Relaxed structures: MoP2

A uniaxial stress strained MoP2 along [100]. Positive strain is tensile. The atoms and the rest of the lattice relaxed, so that the only stress is the imposed one.

MoP2 (Cmc21), -1.5% uniaxial strain along [100], relaxed in r2SCAN:
{"group": "Cmc2_1", "cell": {"a": 3.115, "b": 11.221, "c": 5.022}, "sites": [["Mo", "4a", 0, 0.0937, 0.5001], ["P", "4a", 0, 0.2995, 0.6961], ["P", "4a", 0, 0.431, 0.3816]]}

MoP2 (Cmc21), -1.5% uniaxial strain along [100], relaxed in PBEsol:
{"group": "Cmc2_1", "cell": {"a": 3.077, "b": 11.166, "c": 4.975}, "sites": [["Mo", "4a", 0, 0.0936, 0.4987], ["P", "4a", 0, 0.2967, 0.6975], ["P", "4a", 0, 0.43, 0.3816]]}

MoP2 (Cmc21), -1.5% uniaxial strain along [100], relaxed in r2SCAN+D3(BJ):
{"group": "Cmc2_1", "cell": {"a": 3.097, "b": 11.173, "c": 4.992}, "sites": [["Mo", "4a", 0, 0.0936, 0.4998], ["P", "4a", 0, 0.2988, 0.6963], ["P", "4a", 0, 0.4306, 0.3818]]}

MoP2 (Cmc21), -1.5% uniaxial strain along [100], relaxed in HSE06:
{"group": "Cmc2_1", "cell": {"a": 3.083, "b": 11.151, "c": 4.98}, "sites": [["Mo", "4a", 0, 0.0935, 0.4995], ["P", "4a", 0, 0.2983, 0.6968], ["P", "4a", 0, 0.4307, 0.3815]]}

MoP2 (Cmc21), -0.75% uniaxial strain along [100], relaxed in r2SCAN:
{"group": "Cmc2_1", "cell": {"a": 3.139, "b": 11.209, "c": 5.012}, "sites": [["Mo", "4a", 0, 0.0935, 0.5001], ["P", "4a", 0, 0.2995, 0.6964], ["P", "4a", 0, 0.4311, 0.3813]]}

MoP2 (Cmc21), -0.75% uniaxial strain along [100], relaxed in PBEsol:
{"group": "Cmc2_1", "cell": {"a": 3.1, "b": 11.153, "c": 4.964}, "sites": [["Mo", "4a", 0, 0.0934, 0.4987], ["P", "4a", 0, 0.2967, 0.6979], ["P", "4a", 0, 0.43, 0.3812]]}

MoP2 (Cmc21), -0.75% uniaxial strain along [100], relaxed in r2SCAN+D3(BJ):
{"group": "Cmc2_1", "cell": {"a": 3.12, "b": 11.16, "c": 4.981}, "sites": [["Mo", "4a", 0, 0.0935, 0.4997], ["P", "4a", 0, 0.2988, 0.6967], ["P", "4a", 0, 0.4306, 0.3814]]}

MoP2 (Cmc21), -0.75% uniaxial strain along [100], relaxed in HSE06:
{"group": "Cmc2_1", "cell": {"a": 3.107, "b": 11.138, "c": 4.97}, "sites": [["Mo", "4a", 0, 0.0934, 0.4995], ["P", "4a", 0, 0.2984, 0.6972], ["P", "4a", 0, 0.4308, 0.3811]]}

MoP2 (Cmc21), +0.75% uniaxial strain along [100], relaxed in r2SCAN:
{"group": "Cmc2_1", "cell": {"a": 3.186, "b": 11.183, "c": 4.991}, "sites": [["Mo", "4a", 0, 0.0932, 0.5001], ["P", "4a", 0, 0.2996, 0.6972], ["P", "4a", 0, 0.4311, 0.3805]]}

MoP2 (Cmc21), +0.75% uniaxial strain along [100], relaxed in PBEsol:
{"group": "Cmc2_1", "cell": {"a": 3.147, "b": 11.127, "c": 4.943}, "sites": [["Mo", "4a", 0, 0.093, 0.4986], ["P", "4a", 0, 0.2968, 0.6987], ["P", "4a", 0, 0.4301, 0.3805]]}

MoP2 (Cmc21), +0.75% uniaxial strain along [100], relaxed in r2SCAN+D3(BJ):
{"group": "Cmc2_1", "cell": {"a": 3.168, "b": 11.135, "c": 4.96}, "sites": [["Mo", "4a", 0, 0.0932, 0.4997], ["P", "4a", 0, 0.2988, 0.6975], ["P", "4a", 0, 0.4307, 0.3806]]}

MoP2 (Cmc21), +0.75% uniaxial strain along [100], relaxed in HSE06:
{"group": "Cmc2_1", "cell": {"a": 3.154, "b": 11.112, "c": 4.951}, "sites": [["Mo", "4a", 0, 0.0932, 0.4995], ["P", "4a", 0, 0.2986, 0.698], ["P", "4a", 0, 0.4309, 0.3803]]}

MoP2 (Cmc21), +1.5% uniaxial strain along [100], relaxed in r2SCAN:
{"group": "Cmc2_1", "cell": {"a": 3.21, "b": 11.17, "c": 4.981}, "sites": [["Mo", "4a", 0, 0.0931, 0.5001], ["P", "4a", 0, 0.2996, 0.6976], ["P", "4a", 0, 0.4311, 0.3801]]}

MoP2 (Cmc21), +1.5% uniaxial strain along [100], relaxed in PBEsol:
{"group": "Cmc2_1", "cell": {"a": 3.171, "b": 11.113, "c": 4.932}, "sites": [["Mo", "4a", 0, 0.0929, 0.4986], ["P", "4a", 0, 0.2969, 0.6991], ["P", "4a", 0, 0.4302, 0.38]]}

MoP2 (Cmc21), +1.5% uniaxial strain along [100], relaxed in r2SCAN+D3(BJ):
{"group": "Cmc2_1", "cell": {"a": 3.191, "b": 11.123, "c": 4.95}, "sites": [["Mo", "4a", 0, 0.093, 0.4997], ["P", "4a", 0, 0.2989, 0.6979], ["P", "4a", 0, 0.4307, 0.3802]]}

MoP2 (Cmc21), +1.5% uniaxial strain along [100], relaxed in HSE06:
{"group": "Cmc2_1", "cell": {"a": 3.177, "b": 11.1, "c": 4.942}, "sites": [["Mo", "4a", 0, 0.0931, 0.4995], ["P", "4a", 0, 0.2986, 0.6984], ["P", "4a", 0, 0.431, 0.3799]]}

MoP2 (Cmc21), +1.5% uniaxial strain along [100], other dimensions held, relaxed in r2SCAN:
{"group": "Cmc2_1", "cell": {"a": 3.21, "b": 11.196, "c": 5.002}, "sites": [["Mo", "4a", 0, 0.0931, 0.5003], ["P", "4a", 0, 0.2999, 0.6974], ["P", "4a", 0, 0.4313, 0.3802]]}

MoP2 (Cmc21), +1.5% uniaxial strain along [100], other dimensions held, relaxed in PBEsol:
{"group": "Cmc2_1", "cell": {"a": 3.171, "b": 11.14, "c": 4.953}, "sites": [["Mo", "4a", 0, 0.093, 0.4989], ["P", "4a", 0, 0.2973, 0.6988], ["P", "4a", 0, 0.4304, 0.3801]]}

MoP2 (Cmc21), +1.5% uniaxial strain along [100], other dimensions held, relaxed in r2SCAN+D3(BJ):
{"group": "Cmc2_1", "cell": {"a": 3.191, "b": 11.147, "c": 4.97}, "sites": [["Mo", "4a", 0, 0.0931, 0.4999], ["P", "4a", 0, 0.2992, 0.6976], ["P", "4a", 0, 0.4309, 0.3803]]}

MoP2 (Cmc21), +1.5% uniaxial strain along [100], other dimensions held, relaxed in HSE06:
{"group": "Cmc2_1", "cell": {"a": 3.177, "b": 11.124, "c": 4.96}, "sites": [["Mo", "4a", 0, 0.0931, 0.4997], ["P", "4a", 0, 0.2989, 0.6981], ["P", "4a", 0, 0.4312, 0.38]]}
